Relaxed structures: PdTeI2

In PdTeI2, a fraction x of the I atoms was replaced by Br. Every composition used one cell of 8 atoms with 4 of these sites, and the atoms and the lattice relaxed.

PdTeI2 (P21/m), relaxed in rVV10:
{"group": "P2_1/m", "cell": {"a": 7.114, "b": 4.112, "c": 9.366, "beta": 112.07}, "sites": [["I", "2e", 0.1509, 0.25, 0.6902], ["I", "2e", 0.2857, 0.75, 0.0726], ["Pd", "2e", 0.2589, 0.75, 0.5167], ["Te", "2e", 0.338, 0.25, 0.3477]]}

Pd2Te2I3Br (Pm), relaxed in rVV10:
{"group": "Pm", "cell": {"a": 7.036, "b": 4.075, "c": 9.237, "beta": 111.98}, "sites": [["Br", "1a", 0.4692, 0, 0.3211], ["I", "1a", 0.7746, 0, 0.0703], ["I", "1b", 0.2116, 0.5, 0.9309], ["I", "1b", 0.5411, 0.5, 0.6904], ["Pd", "1a", 0.2603, 0, 0.5143], ["Pd", "1b", 0.7419, 0.5, 0.4804], ["Te", "1a", 0.9901, 0, 0.6516], ["Te", "1b", 0.0112, 0.5, 0.3411]]}

PdTeIBr (P21/m), relaxed in rVV10:
{"group": "P2_1/m", "cell": {"a": 6.965, "b": 4.035, "c": 9.011, "beta": 111.39}, "sites": [["Br", "2e", 0.4677, 0.25, 0.32], ["I", "2e", 0.2245, 0.75, 0.9361], ["Pd", "2e", 0.2605, 0.25, 0.5172], ["Te", "2e", 0.0112, 0.75, 0.3405]]}

Pd2Te2IBr3 (Pm), relaxed in rVV10:
{"group": "Pm", "cell": {"a": 6.942, "b": 4.002, "c": 8.759, "beta": 111.14}, "sites": [["Br", "1a", 0.4694, 0, 0.3138], ["Br", "1a", 0.782, 0, 0.0733], ["Br", "1b", 0.5308, 0.5, 0.6841], ["I", "1b", 0.2229, 0.5, 0.9446], ["Pd", "1a", 0.2591, 0, 0.5126], ["Pd", "1b", 0.7386, 0.5, 0.48], ["Te", "1a", 0.9887, 0, 0.661], ["Te", "1b", 0.0085, 0.5, 0.3306]]}

PdTeBr2 (P21/m), relaxed in rVV10:
{"group": "P2_1/m", "cell": {"a": 6.955, "b": 3.972, "c": 8.326, "beta": 110.21}, "sites": [["Br", "2e", 0.2129, 0.75, 0.9409], ["Br", "2e", 0.4754, 0.25, 0.3076], ["Pd", "2e", 0.2593, 0.25, 0.5151], ["Te", "2e", 0.0113, 0.75, 0.3267]]}
